Relaxed structures: MnZn2Te3

In MnZn2Te3, every Mn atom was replaced by Cr, Co, Ni or Cd. Each began in the structure of MnZn2Te3, and the atoms and the lattice relaxed within its symmetry.

CoZn2Te3 (Imm2), held on the lattice of MnZn2Te3, spin-polarized, relaxed in PBE (VASP):
{"group": "Imm2", "cell": {"a": 4.406, "b": 13.21, "c": 6.237}, "sites": [["Co", "2a", 0, 0, 0.4992], ["Te", "2b", 0, 0.5, 0.7643], ["Te", "4d", 0, 0.162, 0.7429], ["Zn", "4d", 0, 0.3347, 0.5004]]}
